Sr2MnSi2O7 (P-421m)

The starting structure is Materials Project mp-1191740.

VASP relaxed the atoms and the lattice in PBE+U, with PBE PAW potentials (O, Si, Mn_pv, Sr_sv), a 520 eV cutoff, Gaussian smearing of 0.05 eV, U = 3.9 eV on Mn d and 3×3×4 k-points along the computed cell's own vectors. r2SCAN was run once at that geometry, with no U, from the same starting spins. The spins are collinear and spin–orbit coupling is left out, so no moment has an orbital part. An atom's moment is the part within a sphere round it, so the atoms' moments needn't add up to the cell's. In a test, such moments on V to Ni lay typically 0.2 to 0.4 μB from measured ordered moments. In a test, a search of spin orders like the one below ended with antiparallel spins for three in four known antiferromagnets, and with parallel ones for seven in eight ferromagnets.

Computing times, on virtual CPUs of a shared server
Method | k-points | Work | Runs | Total CPU time
PBE+U (VASP) | 3×3×4 | 1 cell of 24 atoms, relaxed | 4 | 36 min
r2SCAN (VASP) | 3×3×4 | 1 cell of 24 atoms, fixed geometry | 1 | 21 min
A total includes any relaxation, mostly from another method's geometry, and further runs for band edges, spin states, other properties or references, whose cells and meshes can differ.

The PBE+U formation energy is against the pure elements, each relaxed by the same method but with no U on Mn. It includes the fitted corrections of Wang et al. (2021) that the Materials Project uses: −0.687 eV for each O and −1.668 eV for each Mn. In a test on known compounds, such values lay typically 0.05 eV per atom from measured enthalpies, and over 0.18 in one case of ten. It doesn't show whether the crystal is stable against other compounds.

Property | Method and value
Net spin moment of the 24-atom cell | PBE+U gives 0.00 μB, r2SCAN gives 0.00 μB
Formation energy | PBE+U gives −3.213 eV/atom
Volume | PBE+U gives 14.75 Å³ per atom

In PBE+U the state given has antiparallel spins that cancel, and a gap at the computed k-points. Its spins started with sizes of 5 μB on Mn. The crystal was first relaxed from a start with parallel spins, and one other pattern of signs was then tried at that geometry. That lay 1 meV per atom of Mn below the first state, so it was relaxed in its turn and is the one given. The first had parallel spins, with a net moment of 10.00 μB for this cell. So small a difference leaves the true order open. The relaxation kept the symmetry of the atoms and their starting spins. Any distortions of under 0.02 Å were then averaged out.

The crystal is tetragonal (P-421m). Its 24-atom cell in extended XYZ format, in Å:
24
Lattice="8.227 0 0 0 8.227 0 0 0 5.2285" pbc="T T T"
O 0 4.114 0.88
O 4.114 0 4.349
O 5.27 1.156 1.289
O 1.156 2.957 3.94
O 2.957 7.071 1.289
O 7.071 5.27 3.94
O 4.759 2.501 4.13
O 0.645 1.613 1.098
O 3.468 5.726 4.13
O 7.582 6.614 1.098
O 5.726 4.759 1.098
O 1.613 7.582 4.13
O 2.501 3.468 1.098
O 6.614 0.645 4.13
Si 5.239 1.125 4.9
Si 1.125 2.988 0.328
Si 2.988 7.102 4.9
Si 7.102 5.239 0.328
Mn 4.114 4.114 0
Mn 0 0 0
Sr 6.848 2.735 2.64
Sr 2.735 1.379 2.589
Sr 1.379 5.492 2.64
Sr 5.492 6.848 2.589

Spin moments in μB, in the same order of atoms:
PBE+U: 0.00 0.00 0.00 0.00 0.00 0.00 0.02 −0.02 0.02 −0.02 0.02 −0.02 0.02 −0.02 0.00 0.00 0.00 0.00 4.59 −4.59 0.00 0.00 0.00 0.00
r2SCAN: 0.00 0.00 0.00 0.00 0.00 0.00 0.04 −0.04 0.04 −0.04 0.04 −0.04 0.04 −0.04 0.00 0.00 0.00 0.00 4.50 −4.50 0.00 0.00 0.00 0.00

The measured lattice constant a is 8.1315 Å at 295 K (Endo, 2018; the middle of 4 reports), while PBE+U gives 8.227 Å. The measured lattice constant c is 5.1589 Å at 295 K (Endo, 2018; the middle of 4 reports), while PBE+U gives 5.228 Å. The measured magnetic order is antiferromagnetic (quoted by Kawamata et al., 2025).